Relaxed structures: GaAl4N2P3

In GaAl4N2P3, every Ga atom was replaced by B or In. Each began in the structure of GaAl4N2P3, and the atoms and the lattice relaxed within its symmetry.

GaAl4N2P3 (I-4m2), relaxed in r2SCAN+D4 (VASP):
{"group": "I-4m2", "cell": {"a": 3.568, "c": 24.464}, "sites": [["Al", "4e", 0, 0, 0.1174], ["Al", "4e", 0, 0, 0.3089], ["Ga", "2b", 0, 0, 0.5], ["N", "4f", 0, 0.5, 0.654], ["P", "2c", 0, 0.5, 0.25], ["P", "4f", 0, 0.5, 0.0583]]}

BAl4N2P3 (I-4m2), relaxed in PBEsol (VASP) (doubtful: two programs disagree under PBEsol):
{"group": "I-4m2", "cell": {"a": 3.402, "c": 24.414}, "sites": [["Al", "4e", 0, 0, 0.1083], ["Al", "4e", 0, 0, 0.312], ["B", "2b", 0, 0, 0.5], ["N", "4f", 0, 0.5, 0.6475], ["P", "2c", 0, 0.5, 0.25], ["P", "4f", 0, 0.5, 0.0441]]}

InAl4N2P3 (I-4m2), relaxed in PBEsol (VASP):
{"group": "I-4m2", "cell": {"a": 3.641, "c": 24.836}, "sites": [["Al", "4e", 0, 0, 0.1238], ["Al", "4e", 0, 0, 0.3075], ["In", "2b", 0, 0, 0.5], ["N", "4f", 0, 0.5, 0.6579], ["P", "2c", 0, 0.5, 0.25], ["P", "4f", 0, 0.5, 0.0667]]}

InAl4N2P3 (I-4m2), relaxed in r2SCAN+D4 (VASP):
{"group": "I-4m2", "cell": {"a": 3.622, "c": 24.979}, "sites": [["Al", "4e", 0, 0, 0.1231], ["Al", "4e", 0, 0, 0.3069], ["In", "2b", 0, 0, 0.5], ["N", "4f", 0, 0.5, 0.658], ["P", "2c", 0, 0.5, 0.25], ["P", "4f", 0, 0.5, 0.0666]]}

InAl4N2P3 (I-4m2), held on the lattice of GaAl4N2P3, relaxed in r2SCAN (VASP):
{"group": "I-4m2", "cell": {"a": 3.577, "c": 24.568}, "sites": [["Al", "4e", 0, 0, 0.1237], ["Al", "4e", 0, 0, 0.3074], ["In", "2b", 0, 0, 0.5], ["N", "4f", 0, 0.5, 0.6581], ["P", "2c", 0, 0.5, 0.25], ["P", "4f", 0, 0.5, 0.0669]]}

InAl4N2P3 (I-4m2), held on the lattice of GaAl4N2P3, relaxed in PBEsol (VASP):
{"group": "I-4m2", "cell": {"a": 3.585, "c": 24.411}, "sites": [["Al", "4e", 0, 0, 0.1246], ["Al", "4e", 0, 0, 0.3079], ["In", "2b", 0, 0, 0.5], ["N", "4f", 0, 0.5, 0.6581], ["P", "2c", 0, 0.5, 0.25], ["P", "4f", 0, 0.5, 0.067]]}
